Computed properties of CoGaAl2 (Cmcm)

The starting structure is a calculated one from the Alexandria database (agm003622355).

We optimised the atoms and lattice with plane-wave r2SCAN in our DFT code, keeping the symmetry. For comparison we relaxed it with the hybrid HSE06 (our DFT code), PBEsol (our DFT code) and the machine-learned potential PET-OMat-S.

Computing times, on virtual CPUs of a shared Intel Xeon server
Method | k-points | One run
r2SCAN (our DFT code) | 12×12×5 | 1.9 min on 1 CPU
r2SCAN (GPAW) | 12×12×5 | not given
PBEsol (our DFT code) | 12×12×5 | 83 s on 1 CPU
TM (VASP) | 12×12×5 | not given
r2SCAN+rVV10 (our DFT code) | 12×12×5 | 74 s on 1 CPU
HSE06 (our DFT code) | 10×10×4 | 76 s on 6 CPUs
PET-OMat-S | n/a | under 1 s on 1 CPU
PBEsol+DMFT (w2dynamics) | 12×12×4 | not given
One run is the wall time to compute the 8-atom cell from scratch, at fixed geometry with those k-points, plus any analysis of its bands, orbitals and charges, which differs between methods. DMFT's k-points and times are for primitive cells, which can have fewer atoms, and one run covers its bands and all the iterations of its loop.

The properties listed below are for a state with no moment on Co. HSE06 tends to make a metal's bands too wide and its moments too large, so a GGA is often nearer to measurement. The density of states is a broadened average over interpolated bands, and can be 20% or more from the value at the Fermi level itself.

The crystal is orthorhombic (Cmcm). Its primitive cell in extended XYZ format, in Å:
8
Lattice="0 1.5141 -4.587 0 1.5141 4.587 7.9495 0 0" pbc="T T T"
Al 4.321 1.514 -1.284
Al 3.628 1.514 1.284
Al 0.347 1.514 1.284
Al 7.603 1.514 -1.284
Co 1.987 1.514 -2.366
Co 5.962 1.514 2.366
Ga 1.987 1.514 4.191
Ga 5.962 1.514 -4.191

At 0 K, PBEsol finds no imaginary vibration at the zone centre.

Formation energy (eV/atom): r2SCAN gives −0.232, HSE06 gives −0.188, PBEsol gives −0.318, PET-OMat-S gives −0.298
Volume per atom (Å³): r2SCAN gives 13.80, HSE06 gives 13.87, PBEsol gives 13.85, PET-OMat-S gives 14.36
Bulk modulus (GPa): HSE06 gives 116, PBEsol gives 118, PET-OMat-S gives 103
Density of states at E_F (states/eV per atom): r2SCAN gives 0.36, HSE06 gives 0.23, PBEsol gives 0.38
Shear modulus (GPa): PBEsol gives 58, PET-OMat-S gives 57
Debye temperature from elasticity (K): PBEsol gives 450, PET-OMat-S gives 449
Highest phonon at Γ (cm⁻¹): HSE06 gives 406, PBEsol gives 408, PET-OMat-S gives 395

It has no band gap in r2SCAN. It has none in HSE06 either. Dynamical mean-field theory (PBEsol+DMFT in w2dynamics; U = 7.3 eV and J = 0.88 eV on Co d) describes the paramagnet at 600 K. Such results depend on U and J. The paramagnet is a Fermi liquid. It has a mass enhancement of 1.3 and no large unscreened d moment.